Relaxed structures: Ga2TeSe

In Ga2TeSe, one Se atom in 12 (site 3 of 4) was replaced by Br or Sb. All runs used one cell of 48 atoms, in which the atoms and the lattice relaxed.

Br substituting for Se (site 3 of 4) in Ga2TeSe (P3m1), 1 in 12, spin-polarized, relaxed in PBE+D3(BJ):
{"group": "P31m", "cell": {"a": 6.84, "c": 32.463}, "sites": [["Br", "1a", 0, 0, 0.3151], ["Ga", "1a", 0, 0, 0.0369], ["Ga", "1a", 0, 0, 0.4623], ["Ga", "1a", 0, 0, 0.5372], ["Ga", "1a", 0, 0, 0.9616], ["Ga", "2b", "1/3", "2/3", 0.0371], ["Ga", "2b", "1/3", "2/3", 0.4618], ["Ga", "2b", "1/3", "2/3", 0.5368], ["Ga", "2b", "1/3", "2/3", 0.9617], ["Ga", "3c", 0, 0.3333, 0.7119], ["Ga", "3c", 0, 0.3333, 0.7872], ["Ga", "3c", 0, 0.3388, 0.2095], ["Ga", "3c", 0, 0.3718, 0.2851], ["Se", "1a", 0, 0, 0.1791], ["Se", "1a", 0, 0, 0.678], ["Se", "2b", "1/3", "2/3", 0.1755], ["Se", "2b", "1/3", "2/3", 0.324], ["Se", "2b", "1/3", "2/3", 0.678], ["Se", "3c", 0, 0.3336, 0.9279], ["Te", "1a", 0, 0, 0.8283], ["Te", "2b", "1/3", "2/3", 0.8282], ["Te", "3c", 0, 0.3323, 0.4205], ["Te", "3c", 0, 0.3328, 0.0783], ["Te", "3c", 0, 0.334, 0.578]]}

Sb substituting for Se (site 3 of 4) in Ga2TeSe (P3m1), 1 in 12, spin-polarized, relaxed in PBE+D3(BJ):
{"group": "P31m", "cell": {"a": 6.848, "c": 32.244}, "sites": [["Ga", "1a", 0, 0, 0.0379], ["Ga", "1a", 0, 0, 0.4603], ["Ga", "1a", 0, 0, 0.5357], ["Ga", "1a", 0, 0, 0.962], ["Ga", "2b", "1/3", "2/3", 0.0378], ["Ga", "2b", "1/3", "2/3", 0.4602], ["Ga", "2b", "1/3", "2/3", 0.5357], ["Ga", "2b", "1/3", "2/3", 0.962], ["Ga", "3c", 0, 0.3332, 0.787], ["Ga", "3c", 0, 0.3333, 0.7113], ["Ga", "3c", 0, 0.3359, 0.2113], ["Ga", "3c", 0, 0.3363, 0.2878], ["Sb", "1a", 0, 0, 0.3269], ["Se", "1a", 0, 0, 0.1778], ["Se", "1a", 0, 0, 0.6772], ["Se", "2b", "1/3", "2/3", 0.1765], ["Se", "2b", "1/3", "2/3", 0.319], ["Se", "2b", "1/3", "2/3", 0.6772], ["Se", "3c", 0, 0.3333, 0.9279], ["Te", "1a", 0, 0, 0.8282], ["Te", "2b", "1/3", "2/3", 0.8282], ["Te", "3c", 0, 0.3329, 0.4188], ["Te", "3c", 0, 0.3333, 0.577], ["Te", "3c", 0, 0.3334, 0.079]]}
